Relaxed structures: IrNiCu4

Films of IrNiCu4 were cut with (110) or (101) faces. Each has the bulk's composition, and bare surfaces. The in-plane lattice was held at the bulk's, and all atoms relaxed.

IrNiCu4 (P4/mmm), relaxed in PBEsol:
{"group": "P4/mmm", "cell": {"a": 2.587, "c": 10.508}, "sites": [["Cu", "2g", 0, 0, 0.3201], ["Cu", "2h", 0.5, 0.5, 0.156], ["Ir", "1d", 0.5, 0.5, 0.5], ["Ni", "1a", 0, 0, 0]]}

The (110) surface of IrNiCu4 (P4/mmm), 9.2 Å film, relaxed in r2SCAN:
30
Lattice="10.5426 0 0 0 3.6714 0 0 0 20.3332" pbc="T T F"
Ir 5.271 0 6.491
Cu 3.383 1.836 6.506
Cu 7.16 1.836 6.506
Cu 1.644 0 6.588
Cu 8.898 0 6.588
Ni 0 1.836 6.695
Cu 3.392 0 8.334
Cu 7.15 0 8.334
Ir 5.271 1.836 8.252
Ni 0 0 8.37
Cu 1.693 1.836 8.375
Cu 8.849 1.836 8.375
Cu 1.675 0 10.167
Ir 5.271 0 10.167
Cu 8.868 0 10.167
Ni 0 1.836 10.167
Cu 3.437 1.836 10.167
Cu 7.106 1.836 10.167
Ni 0 0 11.963
Cu 3.392 0 11.999
Cu 7.15 0 11.999
Cu 1.693 1.836 11.959
Cu 8.849 1.836 11.959
Ir 5.271 1.836 12.082
Ni 0 1.836 13.638
Cu 1.644 0 13.745
Cu 8.898 0 13.745
Ir 5.271 0 13.842
Cu 3.383 1.836 13.827
Cu 7.16 1.836 13.827

The (110) surface of IrNiCu4 (P4/mmm), 9.2 Å film, relaxed in PBEsol:
30
Lattice="10.5074 0 0 0 3.6583 0 0 0 20.3332" pbc="T T F"
Ir 5.254 0 6.506
Cu 3.38 1.829 6.517
Cu 7.127 1.829 6.517
Cu 1.645 0 6.596
Cu 8.862 0 6.596
Ni 0 1.829 6.702
Cu 3.384 0 8.34
Cu 7.123 0 8.34
Ir 5.254 1.829 8.268
Ni 0 0 8.373
Cu 1.689 1.829 8.379
Cu 8.818 1.829 8.379
Cu 1.67 0 10.167
Ir 5.254 0 10.167
Cu 8.837 0 10.167
Ni 0 1.829 10.167
Cu 3.424 1.829 10.167
Cu 7.084 1.829 10.167
Ni 0 0 11.961
Cu 3.384 0 11.993
Cu 7.123 0 11.993
Cu 1.689 1.829 11.955
Cu 8.818 1.829 11.955
Ir 5.254 1.829 12.065
Ni 0 1.829 13.631
Cu 1.645 0 13.737
Cu 8.862 0 13.737
Ir 5.254 0 13.827
Cu 3.38 1.829 13.816
Cu 7.127 1.829 13.816

The (101) surface of IrNiCu4 (P4/mmm), 10.1 Å film, relaxed in r2SCAN:
24
Lattice="10.8575 0 0 0 2.5961 0 0 0 22.2805" pbc="T T F"
Cu 6.919 0 6.706
Cu 1.187 1.298 6.669
Ir 4.799 1.298 7.277
Ni 10.154 0 7.475
Cu 2.674 0 8.117
Cu 8.285 1.298 8.276
Cu 6.282 0 9.097
Cu 0.658 1.298 9.066
Ni 9.581 0 9.921
Ir 4.157 1.298 9.854
Cu 2.047 0 10.692
Cu 7.654 1.298 10.748
Cu 0.058 1.298 11.532
Cu 5.665 0 11.588
Ni 8.989 0 12.359
Ir 3.555 1.298 12.427
Cu 1.43 0 13.183
Cu 7.054 1.298 13.215
Cu 10.284 1.298 14.005
Cu 5.038 0 14.164
Ni 8.416 0 14.806
Ir 2.913 1.298 15.003
Cu 0.793 0 15.574
Cu 6.525 1.298 15.612

The (101) surface of IrNiCu4 (P4/mmm), 10.1 Å film, relaxed in PBEsol:
24
Lattice="10.8211 0 0 0 2.5868 0 0 0 22.2805" pbc="T T F"
Cu 6.896 0 6.714
Cu 1.189 1.293 6.68
Ir 4.787 1.293 7.3
Ni 10.12 0 7.481
Cu 2.669 0 8.129
Cu 8.255 1.293 8.283
Cu 6.259 0 9.105
Cu 0.657 1.293 9.071
Ni 9.548 0 9.922
Ir 4.142 1.293 9.859
Cu 2.042 0 10.693
Cu 7.628 1.293 10.751
Cu 0.059 1.293 11.53
Cu 5.644 0 11.587
Ni 8.959 0 12.358
Ir 3.544 1.293 12.421
Cu 1.427 0 13.175
Cu 7.029 1.293 13.209
Cu 10.253 1.293 13.997
Cu 5.018 0 14.152
Ni 8.387 0 14.8
Ir 2.899 1.293 14.98
Cu 0.79 0 15.567
Cu 6.498 1.293 15.601
